Relaxed structures: HfZr2Ti3N6

The amount of O in HfZr2Ti3N6 was varied, by putting it in place of one N atom (site 2 of 6) in cells of 48 and 12 atoms. In each cell the atoms and the lattice relaxed.

HfZr2Ti3N6 (P3m1), relaxed in PBEsol (Quantum ESPRESSO):
{"group": "P3m1", "cell": {"a": 3.1, "c": 15.124}, "sites": [["Hf", "1a", 0, 0, 0.5913], ["N", "1a", 0, 0, 0.3237], ["N", "1a", 0, 0, 0.8343], ["N", "1b", "1/3", "2/3", 0.5058], ["N", "1b", "1/3", "2/3", 0.99], ["N", "1c", "2/3", "1/3", 0.1687], ["N", "1c", "2/3", "1/3", 0.6771], ["Ti", "1b", "1/3", "2/3", 0.2471], ["Ti", "1b", "1/3", "2/3", 0.758], ["Ti", "1c", "2/3", "1/3", 0.9116], ["Zr", "1a", 0, 0, 0.0795], ["Zr", "1c", "2/3", "1/3", 0.4131]]}

O substituting for N (site 2 of 6) in HfZr2Ti3N6 (P3m1), 4.17% O, relaxed in PBE (VASP):
{"group": "P3m1", "cell": {"a": 6.268, "c": 15.279}, "sites": [["Hf", "1c", "2/3", "1/3", 0.5914], ["Hf", "3d", 0.1666, 0.3331, 0.5915], ["N", "1a", 0, 0, 0.6761], ["N", "1b", "1/3", "2/3", 0.506], ["N", "1b", "1/3", "2/3", 0.9895], ["N", "1c", "2/3", "1/3", 0.3263], ["N", "1c", "2/3", "1/3", 0.8342], ["N", "3d", 0.0001, 0.5, 0.6763], ["N", "3d", 0.1659, 0.3317, 0.3232], ["N", "3d", 0.1666, 0.3332, 0.834], ["N", "3d", 0.3323, 0.1661, 0.9904], ["N", "3d", 0.3324, 0.1662, 0.5064], ["N", "3d", 0.5002, 0.0005, 0.1682], ["O", "1a", 0, 0, 0.168], ["Ti", "1a", 0, 0, 0.9106], ["Ti", "1b", "1/3", "2/3", 0.2474], ["Ti", "1b", "1/3", "2/3", 0.7576], ["Ti", "3d", 0.0003, 0.5002, 0.912], ["Ti", "3d", 0.3336, 0.1668, 0.7572], ["Ti", "3d", 0.3519, 0.1759, 0.2497], ["Zr", "1a", 0, 0, 0.4124], ["Zr", "1c", "2/3", "1/3", 0.0793], ["Zr", "3d", 0.1698, 0.3396, 0.0778], ["Zr", "3d", 0.5004, 0.0007, 0.4137]]}

O substituting for N (site 2 of 6) in HfZr2Ti3N6 (P3m1), 16.7% O, relaxed in PBE (VASP):
12
Lattice="0 -2.7092 1.5642 0 2.7092 1.5642 -15.3928 0 0" pbc="T T T"
N -15.196 0 0
Ti -11.623 0 0
N -7.808 0 0
Ti -3.958 0 0
N -12.825 -0.903 1.564
Hf -9.122 -0.903 1.564
N -4.983 -0.903 1.564
Zr -1.114 -0.903 1.564
Ti -14.047 0.903 1.564
N -10.412 0.903 1.564
Zr -6.367 0.903 1.564
O -2.597 0.903 1.564

O substituting for N (site 2 of 6) in HfZr2Ti3N6 (P3m1), 16.7% O, relaxed in PBEsol (Quantum ESPRESSO):
12
Lattice="0 -2.6794 1.5469 0 2.6794 1.5469 -15.2304 0 0" pbc="T T T"
N -15.037 0 0
Ti -11.505 0 0
N -7.713 0 0
Ti -3.894 0 0
N -12.696 -0.893 1.547
Hf -9.024 -0.893 1.547
N -4.92 -0.893 1.547
Zr -1.116 -0.893 1.547
Ti -13.901 0.893 1.547
N -10.317 0.893 1.547
Zr -6.294 0.893 1.547
O -2.58 0.893 1.547
